K3SO2 (P3)

K3SO2 was built from NaS (P-62m) by replacing Na by K, then replacing 66.7% of the S by O in an ordered pattern.

How was it computed?
We optimised the atoms and lattice with plane-wave PBE in VASP, keeping the symmetry. We then ran the hybrid HSE06@PBE (GPAW) on the result. For comparison we relaxed it with the machine-learned potential SevenNet-l3i5.

Computing times, on virtual CPUs of a shared server
Method | k-points | One run
PBE (VASP) | 3×3×4 | not given
rSCAN (Quantum ESPRESSO) | 3×3×4 | 3.6 min on 6 CPUs
HSE06@PBE (GPAW) | 2×2×2 | not given
SevenNet-l3i5 | n/a | under 1 s on 1 CPU
One run is the wall time to compute the 12-atom cell from scratch, at fixed geometry with those k-points, plus any analysis of its bands, orbitals and charges, which differs between methods.

A machine-learned potential finds that this structure, once disturbed, distorts and gains at least 18 meV per atom. The formation energy's elemental references include the S8 molecule.

What does the calculation predict?
Property | Method and value
Band gap (eV) | PBE gives 1.71, HSE06@PBE gives 3.16
Formation energy (eV/atom) | PBE gives −1.049, SevenNet-l3i5 gives −1.054
Volume per atom (Å³) | PBE gives 23.19, SevenNet-l3i5 gives 23.34
Harmonic-mean electron mass (m_e) | PBE gives 0.683

In PBE the gap is indirect; the valence edge is mainly O p and S p. Local-orbital LDA in the program SIESTA disagrees on the volume per atom, giving 20.28 Å³.

What is known of its stability?
At 0 K, PBE finds a vibration that is very soft or unstable.

Where are the atoms?
{"space_group": "P3 (No. 143)", "abc_angstrom": [7.746, 7.746, 5.355], "angles": [90, 90, 120], "sites": [["K", "3d", 0.0432, 0.3109, 0.0221], ["K", "3d", 0.0025, 0.5942, 0.5336], ["O", "1a", 0, 0, 0.2757], ["S", "1a", 0, 0, 0.5914], ["O", "1b", 0.3333, 0.6667, 0.1651], ["O", "1b", 0.3333, 0.6667, 0.8759], ["O", "1c", 0.6667, 0.3333, 0.8025], ["S", "1c", 0.6667, 0.3333, 0.1224]]}